Triclinic Pt3PdBi3Sb5 from first principles

This crystal was built from Pt3PdBi8 (R-3; itself made from PtBi2 by substitution) by replacing 62.5% of the Bi by Sb in an ordered pattern.

How was it computed?
We optimised the atoms and lattice with plane-wave PBE in VASP. For comparison we relaxed it with the machine-learned potential MACE-MPA-0.

Computing times, on virtual CPUs of a shared server
Method | k-points | One run
PBE (VASP) | 5×5×5 | 2.7 min on 8 CPUs
revTPSS (VASP) | 5×5×5 | 4.2 min on 8 CPUs
MACE-MPA-0 | n/a | under 1 s on 1 CPU
One run is the wall time to compute the 12-atom cell from scratch, at fixed geometry with those k-points, plus any analysis of its bands, orbitals and charges, which differs between methods.

The density of states is a broadened average over interpolated bands, and can be 20% or more from the value at the Fermi level itself.

Where are the atoms?
The crystal is triclinic, P1 (No. 1), with a = 6.656 Å, b = 6.658 Å, c = 6.664 Å, α = 89.0°, β = 89.4°, γ = 88.9°. Its sites are Pd (0.987, 0.008, 0.999); Pt (0.499, 0.986, 0.506), (0.008, 0.500, 0.487), (0.508, 0.509, 0.009); Sb (0.375, 0.629, 0.372), (0.872, 0.375, 0.131), (0.629, 0.870, 0.875), (0.125, 0.123, 0.622), (0.874, 0.876, 0.375); Bi (0.629, 0.368, 0.629), (0.126, 0.630, 0.868), (0.368, 0.129, 0.127).

What is known of its stability?
At 0 K, MACE-MPA-0 finds no imaginary vibration at the zone centre. Its PBE energy of mixing from Pt3PdBi8 and Pt3PdSb8 in the R-3 structure is +9 meV/atom.

What does the calculation predict?
Formation energy (eV/atom): PBE gives −0.348, MACE-MPA-0 gives −0.364
Volume per atom (Å³): PBE gives 24.60, MACE-MPA-0 gives 24.71
Bulk modulus (GPa): MACE-MPA-0 gives 88
Density of states within 0.4 eV of E_F (states/eV per atom): PBE gives 0.34

It has no band gap in PBE.